Crystal record: NaLiInGaS4 (C2)

This crystal was built from Li2InGaS4 (I-4) by replacing 50% of the Li by Na in an ordered pattern, then rearranging the Na and In atoms into a pattern of space group C2.

Method
We optimised the atoms and lattice with plane-wave PBEsol in GPAW, keeping the symmetry. We then ran the hybrid HSE06 (VASP) on the result. For comparison we relaxed it with the machine-learned potential MACE-MPA-0.

Computing times, on virtual CPUs of a shared Intel Xeon server
Method | k-points | One run
PBEsol (GPAW) | 3×3×3 | 3.7 min on 4 CPUs
r2SCAN (GPAW) | 3×3×3 | 17 min on 8 CPUs
HSE06 (VASP) | 2×2×2 | not given
MACE-MPA-0 | n/a | under 1 s on 1 CPU
One run is the wall time to compute the 24-atom cell from scratch, at fixed geometry with those k-points, plus any analysis of its bands, orbitals and charges, which differs between methods.

The formation energy's elemental references include the S8 molecule.

Structure
Monoclinic, C2 (No. 5), with a = 8.351 Å, b = 10.861 Å, c = 13.026 Å, β = 108.7°
Na 4c (0.183, 0.1626, 0.3508), 2a (0, 0.1612, 0)
In 2a (0, 0.6802, 0), 4c (0.172, 0.6709, 0.3250)
Li 2b (0, 0.4142, 1/2), 4c (0.344, 0.4176, 0.1663)
S 4c (0.441, 0.3003, 0.3422), 4c (0.091, 0.3022, 0.6772), 4c (0.248, 0.8049, 0.0105), 4c (0.248, 0.0200, 0.5262), 4c (0.056, 0.5341, 0.1594), 4c (0.089, 0.0328, 0.1757)
Ga 2b (0, 0.9125, 1/2), 4c (0.302, 0.9205, 0.1671)

Properties
Property | Method and value
Band gap (eV) | PBEsol gives 1.54, HSE06 gives 2.73
Formation energy (eV/atom) | PBEsol gives −0.893, MACE-MPA-0 gives −0.905
Volume per atom (Å³) | PBEsol gives 23.32, MACE-MPA-0 gives 24.15
Bulk modulus (GPa) | MACE-MPA-0 gives 35

In PBEsol the gap is indirect; the valence edge is mainly S p; the conduction edge is mainly S s, S p and In s.

Stability
At 0 K, MACE-MPA-0 finds no imaginary vibration at the zone centre. In PBEsol another ordering, of space group I-4, lies 41 meV/atom lower.